Relaxed structures: CuAlI3Br

Hydrostatic pressure was applied to CuAlI3Br. The atoms and the lattice relaxed at each pressure.

CuAlI3Br (Cm), at 0.5 GPa, relaxed in PBE+D3(BJ) (GPAW) (doubtful):
{"group": "Cm", "cell": {"a": 12.971, "b": 3.878, "c": 6.947, "beta": 100.41}, "sites": [["Al", "2a", 0.0093, 0.5, 0.5028], ["Br", "2a", 0.1209, 0, 0.4037], ["Cu", "2a", 0.4855, 0.5, 0.9718], ["I", "2a", 0.124, 0.5, 0.8683], ["I", "2a", 0.3738, 0.5, 0.6103], ["I", "2a", 0.3865, 0, 0.143]]}

CuAlI3Br (Cm), at 1 GPa, relaxed in PBE+D3(BJ) (GPAW) (doubtful):
{"group": "Cm", "cell": {"a": 12.835, "b": 3.865, "c": 6.899, "beta": 100.47}, "sites": [["Al", "2a", 0.0089, 0.5, 0.5023], ["Br", "2a", 0.1216, 0, 0.4016], ["Cu", "2a", 0.4869, 0.5, 0.9742], ["I", "2a", 0.1256, 0.5, 0.8695], ["I", "2a", 0.3727, 0.5, 0.6106], ["I", "2a", 0.3843, 0, 0.1417]]}

CuAlI3Br (Cm), at 1.5 GPa, relaxed in PBE+D3(BJ) (GPAW) (doubtful):
{"group": "Cm", "cell": {"a": 12.728, "b": 3.852, "c": 6.855, "beta": 100.51}, "sites": [["Al", "2a", 0.0085, 0.5, 0.5019], ["Br", "2a", 0.1222, 0, 0.3996], ["Cu", "2a", 0.4882, 0.5, 0.9765], ["I", "2a", 0.1268, 0.5, 0.8705], ["I", "2a", 0.3719, 0.5, 0.611], ["I", "2a", 0.3824, 0, 0.1406]]}
